Computed properties of Mo2CuRh (I4/mmm)

Mo2CuRh was modelled from Mo2IrRh (I4/mmm) by replacing Ir by Cu.

Method
Structure relaxed by r2SCAN in a DFT program. Relaxed separately: the hybrid HSE06.

Computing times, on virtual CPUs of a shared AMD EPYC server
Method | k-points | One run
r2SCAN | 14×14×14 | 42 s on 1 CPU
r2SCAN+rVV10 | 14×14×14 | 28 s on 1 CPU
HSE06 | 11×11×11 | 28 s on 8 CPUs
One run is the wall time to compute the 4-atom cell from scratch, at fixed geometry with those k-points, plus any analysis of its bands, orbitals and charges, which differs between methods.

The plasma energy is the unscreened one, from the bands' slopes on the Fermi surface, which was sampled on a fine grid of its own, and not on the k-mesh. It is not the plasmon's energy, which is shifted by transitions between bands. Among metals that have been measured, Drude fits to optical data mostly come within 10% of such values for simple and noble metals. They are up to about 40% lower for transition metals and their compounds, and lower still for strongly correlated ones. The mean over directions is a root mean square. The product ρλ of resistivity and mean free path follows from the Fermi surface alone, which was sampled on a fine grid of its own, and not on the k-mesh. It assumes one mean free path λ for all electrons, and gives neither ρ nor λ by itself. The smaller it is, the less resistivity a thin film's or wire's surfaces add. As a guide to real films it is rough: among metals that have been measured, fits to resistivity against thickness match it for some, and are larger for most, at times tenfold. The mean over directions is a harmonic one. HSE06 tends to make a metal's bands too wide and its moments too large, so a GGA is often nearer to measurement.

Structure
The crystal is tetragonal (I4/mmm). Its primitive cell in extended XYZ format, in Å:
4
Lattice="-1.8535 1.8535 4.0939 1.8535 -1.8535 4.0939 1.8535 1.8535 -4.0939" pbc="T T T"
Mo 0 1.853 2.047
Mo 1.853 0 2.047
Rh 0 0 0
Cu 0 0 4.094

Properties
Formation energy (eV/atom): r2SCAN gives 0.095, HSE06 gives 0.147
Volume per atom (Å³): r2SCAN gives 14.06, HSE06 gives 13.93
Drude plasma energy (mean over directions), in eV: r2SCAN gives 5.59
Resistivity times mean free path, ρλ (mean over directions), in 10⁻¹⁶ Ω m²: r2SCAN gives 7.03

It has no band gap in r2SCAN, and the states at the Fermi level are mainly Mo d and Rh d. It has none in HSE06 either.

Stability
At 0 K, r2SCAN finds no imaginary vibration in a supercell of 500 atoms. In r2SCAN it is unstable against its elements.